Relaxed structures: CaS2O6

In CaS2O6, every Ca atom was replaced by Mg or Ba. Each began in the structure of CaS2O6, and the atoms and the lattice relaxed within its symmetry.

CaS2O6 (R3), relaxed in PBEsol+D3(BJ) (VASP):
{"group": "R3", "cell": {"a": 5.537, "c": 16.557}, "sites": [["Ca", "3a", 0, 0, 0.0001], ["O", "9b", 0.0463, 0.5874, 0.4187], ["O", "9b", 0.047, 0.4567, 0.2474], ["S", "3a", 0, 0, 0.6016], ["S", "3a", 0, 0, 0.7311]]}

CaS2O6 (R3), relaxed in SCAN+rVV10 (VASP):
{"group": "R3", "cell": {"a": 5.581, "c": 16.501}, "sites": [["Ca", "3a", 0, 0, 0.9999], ["O", "9b", 0.129, 0.3843, 0.0855], ["O", "9b", 0.1297, 0.7455, 0.915], ["S", "3a", 0, 0, 0.2691], ["S", "3a", 0, 0, 0.3981]]}

CaS2O6 (R3), relaxed in HSE06+D3(BJ) (our DFT code):
{"group": "R3", "cell": {"a": 5.574, "c": 16.701}, "sites": [["Ca", "3a", 0, 0, 0.9998], ["O", "9b", 0.1267, 0.3846, 0.0843], ["O", "9b", 0.1283, 0.7442, 0.9162], ["S", "3a", 0, 0, 0.2701], ["S", "3a", 0, 0, 0.3972]]}

CaS2O6 (R3), relaxed in optB88-vdW (SIESTA):
{"group": "R3", "cell": {"a": 5.483, "c": 16.288}, "sites": [["Ca", "3a", 0, 0, 0.9993], ["O", "9b", 0.0429, 0.606, 0.4218], ["O", "9b", 0.0441, 0.2851, 0.578], ["S", "3a", 0, 0, 0.5993], ["S", "3a", 0, 0, 0.7333]]}

MgS2O6 (R3), relaxed in rVV10 (our DFT code):
{"group": "R3", "cell": {"a": 5.134, "c": 16.647}, "sites": [["Mg", "3a", 0, 0, 0.9997], ["O", "9b", 0.0963, 0.7408, 0.9167], ["O", "9b", 0.098, 0.3549, 0.0839], ["S", "3a", 0, 0, 0.2696], ["S", "3a", 0, 0, 0.3976]]}

MgS2O6 (R3), relaxed in PBEsol+D3(BJ) (VASP):
{"group": "R3", "cell": {"a": 5.06, "c": 16.411}, "sites": [["Mg", "3a", 0, 0, 0.0003], ["O", "9b", 0.0215, 0.4292, 0.2497], ["O", "9b", 0.0221, 0.5947, 0.4164], ["S", "3a", 0, 0, 0.6027], ["S", "3a", 0, 0, 0.7301]]}

MgS2O6 (R3), relaxed in SCAN+rVV10 (VASP):
{"group": "R3", "cell": {"a": 5.052, "c": 16.319}, "sites": [["Mg", "3a", 0, 0, 0.0003], ["O", "9b", 0.0236, 0.4305, 0.2502], ["O", "9b", 0.0244, 0.596, 0.4159], ["S", "3a", 0, 0, 0.6029], ["S", "3a", 0, 0, 0.7298]]}

MgS2O6 (R3), relaxed in HSE06+D3(BJ) (our DFT code):
{"group": "R3", "cell": {"a": 5.083, "c": 16.602}, "sites": [["Mg", "3a", 0, 0, 0.9997], ["O", "9b", 0.0997, 0.7412, 0.9186], ["O", "9b", 0.1015, 0.3579, 0.082], ["S", "3a", 0, 0, 0.2711], ["S", "3a", 0, 0, 0.3961]]}

MgS2O6 (R3), relaxed in optB88-vdW (SIESTA):
{"group": "R3", "cell": {"a": 5.055, "c": 16.2}, "sites": [["Mg", "3a", 0, 0, 0.0002], ["O", "9b", 0.0203, 0.6114, 0.4188], ["O", "9b", 0.0208, 0.4077, 0.2473], ["S", "3a", 0, 0, 0.6006], ["S", "3a", 0, 0, 0.7321]]}

BaS2O6 (R3), relaxed in rVV10 (our DFT code):
{"group": "R3", "cell": {"a": 6.219, "c": 15.825}, "sites": [["Ba", "3a", 0, 0, 0.0055], ["O", "9b", 0.1147, 0.4245, 0.0915], ["O", "9b", 0.149, 0.7412, 0.9073], ["S", "3a", 0, 0, 0.264], ["S", "3a", 0, 0, 0.4028]]}

BaS2O6 (R3), relaxed in PBEsol+D3(BJ) (VASP):
{"group": "R3", "cell": {"a": 6.117, "c": 15.756}, "sites": [["Ba", "3a", 0, 0, 0.9954], ["O", "9b", 0.0279, 0.2451, 0.5764], ["O", "9b", 0.0734, 0.8135, 0.7578], ["S", "3a", 0, 0, 0.5983], ["S", "3a", 0, 0, 0.7348]]}

BaS2O6 (R3), relaxed in SCAN+rVV10 (VASP):
{"group": "R3", "cell": {"a": 6.164, "c": 15.166}, "sites": [["Ba", "3a", 0, 0, 0.9918], ["O", "9b", 0.0095, 0.2333, 0.5747], ["O", "9b", 0.0721, 0.8166, 0.7606], ["S", "3a", 0, 0, 0.5968], ["S", "3a", 0, 0, 0.7367]]}

BaS2O6 (R3), relaxed in HSE06+D3(BJ) (our DFT code):
{"group": "R3", "cell": {"a": 6.18, "c": 15.861}, "sites": [["Ba", "3a", 0, 0, 0.9962], ["O", "9b", 0.029, 0.2411, 0.5778], ["O", "9b", 0.0698, 0.8155, 0.7562], ["S", "3a", 0, 0, 0.5994], ["S", "3a", 0, 0, 0.7335]]}

BaS2O6 (R3), held on the lattice of CaS2O6, relaxed in r2SCAN+D3(BJ) (our DFT code):
{"group": "R3", "cell": {"a": 5.582, "c": 16.751}, "sites": [["Ba", "3a", 0, 0, 0.037], ["O", "9b", 0.04, 0.5203, 0.08], ["O", "9b", 0.1854, 0.3741, 0.9113], ["S", "3a", 0, 0, 0.2653], ["S", "3a", 0, 0, 0.3923]]}

BaS2O6 (R3), held on the lattice of CaS2O6, relaxed in rVV10 (our DFT code):
{"group": "R3", "cell": {"a": 5.611, "c": 16.833}, "sites": [["Ba", "3a", 0, 0, 0.0361], ["O", "9b", 0.037, 0.5187, 0.0816], ["O", "9b", 0.1845, 0.3712, 0.91], ["S", "3a", 0, 0, 0.2641], ["S", "3a", 0, 0, 0.3938]]}

BaS2O6 (R3), held on the lattice of CaS2O6, relaxed in PBEsol+D3(BJ) (VASP):
{"group": "R3", "cell": {"a": 5.538, "c": 16.553}, "sites": [["Ba", "3a", 0, 0, 0.0354], ["O", "9b", 0.0364, 0.5182, 0.0812], ["O", "9b", 0.1852, 0.8146, 0.9105], ["S", "3a", 0, 0, 0.2648], ["S", "3a", 0, 0, 0.3933]]}

BaS2O6 (R3), held on the lattice of CaS2O6, relaxed in SCAN+rVV10 (VASP):
{"group": "R3", "cell": {"a": 5.58, "c": 16.5}, "sites": [["Ba", "3a", 0, 0, 0.9625], ["O", "9b", 0.0423, 0.5209, 0.4227], ["O", "9b", 0.1873, 0.3748, 0.2528], ["S", "3a", 0, 0, 0.6072], ["S", "3a", 0, 0, 0.7351]]}

BaS2O6 (R3), held on the lattice of CaS2O6, relaxed in HSE06+D3(BJ) (our DFT code):
{"group": "R3", "cell": {"a": 5.574, "c": 16.701}, "sites": [["Ba", "3a", 0, 0, 0.0357], ["O", "9b", 0.0412, 0.5211, 0.0797], ["O", "9b", 0.1859, 0.3753, 0.9119], ["S", "3a", 0, 0, 0.2659], ["S", "3a", 0, 0, 0.3922]]}
